Cubic ZrCu2Ga from first principles

The starting structure is a calculated one from the Alexandria database (agm002145789).

How was it computed?
Our DFT code relaxed the cell in r2SCAN, with our DFT code's soft PAW datasets, plane waves to 500 eV, Gaussian smearing of 0.1 eV. A copy was also relaxed with the hybrid HSE06 (our DFT code).

Computing times, on virtual CPUs of a shared AMD EPYC server
Method | k-points | One run
r2SCAN (our DFT code) | 11×11×11 | 25 s on 1 CPU
r2SCAN (VASP) | 11×11×11 | not given
MS-PBEl (VASP) | 11×11×11 | not given
r2SCAN (our DFT code, second run) | 11×11×11 | 15 s on 1 CPU
HSE06 (our DFT code) | 9×9×9 | 26 s on 4 CPUs
HISS+SOC (our DFT code) | 9×9×9 | 61 s on 16 CPUs
One run is the wall time to compute the 4-atom cell from scratch, at fixed geometry with those k-points, plus any analysis of its bands, orbitals and charges, which differs between methods.

The plasma energy is the unscreened one, from the bands' slopes on the Fermi surface, which was sampled on a fine grid of its own, and not on the k-mesh. It is not the plasmon's energy, which is shifted by transitions between bands. Among metals that have been measured, Drude fits to optical data mostly come within 10% of such values for simple and noble metals. They are up to about 40% lower for transition metals and their compounds, and lower still for strongly correlated ones. The product ρλ of resistivity and mean free path follows from the Fermi surface alone, which was sampled on a fine grid of its own, and not on the k-mesh. It assumes one mean free path λ for all electrons, and gives neither ρ nor λ by itself. The smaller it is, the less resistivity a thin film's or wire's surfaces add. As a guide to real films it is rough: among metals that have been measured, fits to resistivity against thickness match it for some, and are larger for most, at times tenfold. HSE06 tends to make a metal's bands too wide and its moments too large, so a GGA is often nearer to measurement.

Where are the atoms?
The crystal is cubic (Fm-3m). Its primitive cell in extended XYZ format, in Å:
4
Lattice="0 3.0901 3.0901 3.0901 0 3.0901 3.0901 3.0901 0" pbc="T T T"
Cu 1.545 1.545 1.545
Cu 4.635 4.635 4.635
Ga 3.09 3.09 3.09
Zr 0 0 0

What does the calculation predict?
Method | Formation energy (eV/atom) | Volume per atom (Å³) | Drude plasma energy (mean over directions), in eV | Resistivity times mean free path, ρλ (mean over directions), in 10⁻¹⁶ Ω m²
r2SCAN | −0.332 | 14.75 | 5.55 | 12.4
HSE06 | −0.351 | 14.95 | n/a | n/a

It has no band gap in r2SCAN. It has none in HSE06 or HISS+SOC either.

What is known of its stability?
At 0 K, PBEsol in our DFT code finds no imaginary vibration in a supercell of 256 atoms.